Relaxed structures: ZrTiN2Cl2

Sheets with different numbers of (001) layers were taken from layered ZrTiN2Cl2, stacked as in the bulk. Indices refer to the conventional cell of the ordered crystal (P2/m). On the hexagonal axes of the simpler crystal in which Ti and Zr aren't told apart, (001) is of the type {0001}. Each sheet stands free in vacuum, and its atoms and in-plane lattice relaxed.

A sheet of ZrTiN2Cl2 (P2/m), 1 layer, relaxed in PBE+D3(BJ) (GPAW):
12
Lattice="3.489 0 0 0 6.0231 0 0 0 19.1239" pbc="T T F"
Cl 1.744 0.975 6.507
Cl 0 4.068 6.488
Zr 1.744 3.011 8.221
Ti 0 0.018 8.376
N 0 1.95 8.723
N 1.744 5.093 8.73
N 0 0.069 10.401
N 1.744 2.949 10.394
Ti 0 2.001 10.748
Zr 1.744 5.031 10.903
Cl 1.744 1.044 12.617
Cl 0 3.974 12.636

A sheet of ZrTiN2Cl2 (P2/m), 2 layers, relaxed in PBE+D3(BJ) (GPAW):
24
Lattice="3.4889 0 0 0 6.0238 0 0 0 28.2083" pbc="T T F"
Cl 1.744 0.977 6.492
Cl 0 4.069 6.473
Zr 1.744 3.013 8.205
Ti 0 0.019 8.36
N 0 1.952 8.707
N 1.744 5.095 8.714
N 0 0.07 10.384
N 1.744 2.951 10.377
Ti 0 2.003 10.731
Zr 1.744 5.033 10.885
Cl 1.744 1.047 12.59
Cl 0 3.976 12.611
Cl 0 0.063 15.597
Cl 1.744 2.991 15.618
Zr 1.744 5.03 17.323
Ti 0 2.035 17.477
N 1.744 1.088 17.832
N 0 3.968 17.824
N 0 2.087 19.501
N 1.744 4.968 19.494
Ti 0 4.02 19.848
Zr 1.744 1.026 20.003
Cl 1.744 3.062 21.716
Cl 0 5.993 21.735
